Relaxed structures: MgIn2GeO6

One point defect at a time was put into MgIn2GeO6: Mg-on-In antisite (site 1 of 2); In vacancy (site 2 of 2). The perfect cell has 40 atoms. Its lattice was held, and the atoms relaxed.

MgIn2GeO6 (R3), relaxed in r2SCAN:
{"group": "R3", "cell": {"a": 5.249, "c": 13.837}, "sites": [["Ge", "3a", 0, 0, 0.4913], ["In", "3a", 0, 0, 0.2784], ["In", "3a", 0, 0, 0.7818], ["Mg", "3a", 0, 0, 0.9995], ["O", "9b", 0.003, 0.3838, 0.2273], ["O", "9b", 0.0629, 0.6945, 0.0674]]}

MgIn2GeO6 (R3), relaxed in r2SCAN+D3(BJ)-ATM:
{"group": "R3", "cell": {"a": 5.239, "c": 13.789}, "sites": [["Ge", "3a", 0, 0, 0.4914], ["In", "3a", 0, 0, 0.2781], ["In", "3a", 0, 0, 0.7814], ["Mg", "3a", 0, 0, 0.9992], ["O", "9b", 0.0028, 0.3842, 0.2276], ["O", "9b", 0.0631, 0.6952, 0.0675]]}

A neutral Mg-on-In antisite (site 1 of 2) in MgIn2GeO6 (R3), 40-atom cell, spin-polarized, relaxed in r2SCAN:
{"group": "R3", "cell": {"a": 10.497, "c": 13.837}, "sites": [["Ge", "3a", 0, 0, 0.5096], ["Ge", "9b", 0.1692, 0.8296, 0.842], ["In", "3a", 0, 0, 0.7232], ["In", "9b", 0.1659, 0.8318, 0.054], ["In", "9b", 0.1669, 0.3348, 0.5514], ["Mg", "3a", 0, 0, 0.0035], ["Mg", "3a", 0, 0, 0.211], ["Mg", "9b", 0.0041, 0.5, 0.9994], ["O", "9b", 0.0021, 0.3114, 0.773], ["O", "9b", 0.0027, 0.8093, 0.7734], ["O", "9b", 0.0244, 0.8587, 0.4408], ["O", "9b", 0.0303, 0.6825, 0.9328], ["O", "9b", 0.0329, 0.1851, 0.9325], ["O", "9b", 0.1495, 0.0137, 0.6003], ["O", "9b", 0.1603, 0.4735, 0.9314], ["O", "9b", 0.1656, 0.1434, 0.1062]]}

A neutral Mg-on-In antisite (site 1 of 2) in MgIn2GeO6 (R3), 40-atom cell, spin-polarized, relaxed in PBEsol:
{"group": "R3", "cell": {"a": 10.516, "c": 13.849}, "sites": [["Ge", "3a", 0, 0, 0.5095], ["Ge", "9b", 0.1693, 0.8296, 0.8422], ["In", "3a", 0, 0, 0.7236], ["In", "9b", 0.166, 0.8317, 0.0541], ["In", "9b", 0.1669, 0.335, 0.5514], ["Mg", "3a", 0, 0, 0.0036], ["Mg", "3a", 0, 0, 0.2121], ["Mg", "9b", 0.0041, 0.4998, 0.9991], ["O", "9b", 0.0016, 0.3111, 0.7726], ["O", "9b", 0.002, 0.809, 0.7731], ["O", "9b", 0.0249, 0.8586, 0.4404], ["O", "9b", 0.0296, 0.6824, 0.9329], ["O", "9b", 0.0327, 0.1849, 0.9325], ["O", "9b", 0.1492, 0.0132, 0.6004], ["O", "9b", 0.1607, 0.4735, 0.9319], ["O", "9b", 0.1648, 0.1433, 0.1061]]}

A neutral Mg-on-In antisite (site 1 of 2) in MgIn2GeO6 (R3), 40-atom cell, spin-polarized, relaxed in r2SCAN+D3(BJ)-ATM:
{"group": "R3", "cell": {"a": 10.478, "c": 13.789}, "sites": [["Ge", "3a", 0, 0, 0.5095], ["Ge", "9b", 0.1692, 0.8296, 0.8419], ["In", "3a", 0, 0, 0.7236], ["In", "9b", 0.1659, 0.8317, 0.0542], ["In", "9b", 0.1669, 0.3348, 0.5518], ["Mg", "3a", 0, 0, 0.0036], ["Mg", "3a", 0, 0, 0.2112], ["Mg", "9b", 0.0041, 0.5, 0.9997], ["O", "9b", 0.0021, 0.3112, 0.7728], ["O", "9b", 0.0025, 0.8089, 0.7731], ["O", "9b", 0.0247, 0.8589, 0.4406], ["O", "9b", 0.0304, 0.6822, 0.9328], ["O", "9b", 0.0331, 0.185, 0.9324], ["O", "9b", 0.1497, 0.014, 0.6003], ["O", "9b", 0.1601, 0.4736, 0.9314], ["O", "9b", 0.1655, 0.1432, 0.1059]]}

A neutral In vacancy (site 2 of 2) in MgIn2GeO6 (R3), 40-atom cell, spin-polarized, relaxed in r2SCAN:
{"group": "R3", "cell": {"a": 10.497, "c": 13.837}, "sites": [["Ge", "3a", 0, 0, 0.519], ["Ge", "9b", 0.1665, 0.3384, 0.8446], ["In", "3a", 0, 0, 0.221], ["In", "9b", 0.001, 0.4986, 0.2202], ["In", "9b", 0.1679, 0.3361, 0.0574], ["Mg", "3a", 0, 0, 0.9995], ["Mg", "9b", 0.1695, 0.3427, 0.3339], ["O", "9b", 0.0021, 0.7927, 0.772], ["O", "9b", 0.0056, 0.3101, 0.7713], ["O", "9b", 0.0274, 0.8589, 0.4368], ["O", "9b", 0.0314, 0.6847, 0.9325], ["O", "9b", 0.0332, 0.1849, 0.9314], ["O", "9b", 0.1517, 0.4689, 0.9339], ["O", "9b", 0.1565, 0.0183, 0.5909], ["O", "9b", 0.1652, 0.1424, 0.1075]]}

A neutral In vacancy (site 2 of 2) in MgIn2GeO6 (R3), 40-atom cell, spin-polarized, relaxed in PBEsol:
{"group": "R3", "cell": {"a": 10.516, "c": 13.849}, "sites": [["Ge", "3a", 0, 0, 0.5132], ["Ge", "9b", 0.1679, 0.336, 0.8424], ["In", "3a", 0, 0, 0.2221], ["In", "9b", 0.167, 0.8324, 0.0561], ["In", "9b", 0.1672, 0.8302, 0.5512], ["Mg", "3a", 0, 0, 0.0008], ["Mg", "9b", 0.1723, 0.3466, 0.336], ["O", "9b", 0.0012, 0.7924, 0.7738], ["O", "9b", 0.0036, 0.3099, 0.7713], ["O", "9b", 0.0246, 0.8607, 0.4367], ["O", "9b", 0.032, 0.6832, 0.9353], ["O", "9b", 0.0331, 0.1852, 0.9327], ["O", "9b", 0.1503, 0.4681, 0.9335], ["O", "9b", 0.153, 0.0137, 0.5904], ["O", "9b", 0.1633, 0.1411, 0.1075]]}

A neutral In vacancy (site 2 of 2) in MgIn2GeO6 (R3), 40-atom cell, spin-polarized, relaxed in r2SCAN+D3(BJ)-ATM:
{"group": "R3", "cell": {"a": 10.478, "c": 13.789}, "sites": [["Ge", "3a", 0, 0, 0.5189], ["Ge", "9b", 0.1663, 0.3382, 0.8444], ["In", "3a", 0, 0, 0.2214], ["In", "9b", 0.0009, 0.4986, 0.2206], ["In", "9b", 0.1679, 0.336, 0.0576], ["Mg", "3a", 0, 0, 0.9997], ["Mg", "9b", 0.1694, 0.3426, 0.3342], ["O", "9b", 0.002, 0.793, 0.7718], ["O", "9b", 0.0053, 0.3098, 0.7711], ["O", "9b", 0.0277, 0.8591, 0.4367], ["O", "9b", 0.0315, 0.6845, 0.9324], ["O", "9b", 0.0333, 0.1847, 0.9315], ["O", "9b", 0.1514, 0.4688, 0.9339], ["O", "9b", 0.1566, 0.0185, 0.591], ["O", "9b", 0.1652, 0.1421, 0.1072]]}
